Relaxed structures: Ti2In2N

Films of Ti2In2N with (10-11) faces were cut to different thicknesses. Each has the bulk's composition, and bare surfaces. Indices refer to the conventional cell of the ordered crystal (R-3m). The in-plane lattice was held at the bulk's, and all atoms relaxed.

The (10-11) surface of Ti2In2N (R-3m), 5.4 Å film, relaxed in r2SCAN:
10
Lattice="3.128 0 0 -1.564 9.7431 0 0 0 18.1172" pbc="T T F"
Ti 1.564 9.509 6.976
In 0 4.242 7.621
In 1.564 6.816 7.567
N 1.564 0.719 7.734
Ti 0 1.598 8.848
Ti 0 8.914 9.269
N 0 0.051 10.383
In 1.564 3.696 10.55
In 0 6.27 10.496
Ti 1.564 1.004 11.142

The (10-11) surface of Ti2In2N (R-3m), 5.4 Å film, relaxed in PBEsol:
10
Lattice="3.1192 0 0 -1.5596 9.6144 0 0 0 18.1172" pbc="T T F"
Ti 1.56 9.419 6.975
In 0 4.177 7.59
N 1.56 0.738 7.746
In 1.56 6.731 7.651
Ti 0 1.577 8.861
Ti 0 8.796 9.257
N 0 0.021 10.371
In 1.56 3.642 10.466
In 0 6.196 10.527
Ti 1.56 0.954 11.142

The (10-11) surface of Ti2In2N (R-3m), 8.1 Å film, relaxed in r2SCAN:
15
Lattice="3.128 0 0 -1.564 9.7431 0 0 0 20.8068" pbc="T T F"
In 0 4.339 6.673
Ti 1.564 9.097 7.18
N 1.564 0.498 7.712
Ti 0 1.543 8.609
In 1.564 6.658 8.57
In 1.564 3.891 9.416
Ti 0 9.082 9.541
N 0 0.513 10.403
Ti 1.564 1.687 11.266
In 0 6.878 11.39
In 0 4.11 12.237
Ti 1.564 9.225 12.198
N 1.564 0.528 13.094
Ti 0 1.672 13.627
In 1.564 6.43 14.134

The (10-11) surface of Ti2In2N (R-3m), 8.1 Å film, relaxed in PBEsol:
15
Lattice="3.1192 0 0 -1.5596 9.6144 0 0 0 20.8068" pbc="T T F"
In 0 4.315 6.741
Ti 1.56 9.021 7.175
N 1.56 0.537 7.722
In 1.56 6.601 8.538
Ti 0 1.558 8.625
In 1.56 3.875 9.482
Ti 0 8.99 9.534
N 0 0.506 10.403
Ti 1.56 1.636 11.272
In 0 6.751 11.325
Ti 1.56 9.068 12.181
In 0 4.026 12.269
N 1.56 0.475 13.085
Ti 0 1.605 13.632
In 1.56 6.311 14.066

The (10-11) surface of Ti2In2N (R-3m), 10.8 Å film, relaxed in r2SCAN:
20
Lattice="3.128 0 0 -1.564 9.7431 0 0 0 23.4964" pbc="T T F"
In 0 4.461 6.609
Ti 1.564 9.191 7.2
N 1.564 0.569 7.743
In 1.564 6.755 8.549
Ti 0 1.625 8.632
In 1.564 3.97 9.33
Ti 0 9.154 9.596
N 0 0.595 10.44
Ti 1.564 1.733 11.281
In 0 6.887 11.397
In 0 4.138 12.099
Ti 1.564 9.292 12.216
N 1.564 0.687 13.057
Ti 0 1.871 13.901
In 1.564 7.055 14.166
In 1.564 4.27 14.947
Ti 0 9.4 14.864
N 0 0.713 15.754
Ti 1.564 1.834 16.297
In 0 6.564 16.887

The (10-11) surface of Ti2In2N (R-3m), 10.8 Å film, relaxed in PBEsol:
20
Lattice="3.1192 0 0 -1.5596 9.6144 0 0 0 23.4964" pbc="T T F"
In 0 4.385 6.759
Ti 1.56 9.222 7.192
N 1.56 0.707 7.769
In 1.56 6.75 8.442
Ti 0 1.719 8.683
In 1.56 4.033 9.498
Ti 0 9.116 9.568
N 0 0.631 10.445
Ti 1.56 1.718 11.312
In 0 6.792 11.27
In 0 4.087 12.227
Ti 1.56 9.161 12.184
N 1.56 0.634 13.052
Ti 0 1.763 13.928
In 1.56 6.847 13.999
Ti 0 9.16 14.813
In 1.56 4.13 15.054
N 0 0.558 15.727
Ti 1.56 1.658 16.304
In 0 6.494 16.737
